Relaxed structures: MnPd

In MnPd, one Pd atom in 16 was replaced by Cu or Zn. All runs used one cell of 32 atoms, in which the atoms and the lattice relaxed.

Cu substituting for Pd in MnPd (Pm-3m), 1 in 16, spin-polarized, relaxed in PBEsol (Quantum ESPRESSO):
{"group": "Fm-3m", "cell": {"a": 12.184}, "sites": [["Cu", "4b", 0, 0, 0.5], ["Mn", "32f", 0.1229, 0.1229, 0.3771], ["Mn", "32f", 0.1252, 0.1252, 0.1252], ["Pd", "4a", 0, 0, 0], ["Pd", "8c", 0.25, 0.25, 0.25], ["Pd", "24d", 0, 0.25, 0.25], ["Pd", "24e", 0, 0, 0.2493]]}

Zn substituting for Pd in MnPd (Pm-3m), 1 in 16, spin-polarized, relaxed in PBEsol (Quantum ESPRESSO):
{"group": "Fm-3m", "cell": {"a": 12.204}, "sites": [["Mn", "32f", 0.1245, 0.1245, 0.3755], ["Mn", "32f", 0.1249, 0.1249, 0.1249], ["Pd", "4a", 0, 0, 0], ["Pd", "8c", 0.25, 0.25, 0.25], ["Pd", "24d", 0, 0.25, 0.25], ["Pd", "24e", 0, 0, 0.2501], ["Zn", "4b", 0, 0, 0.5]]}
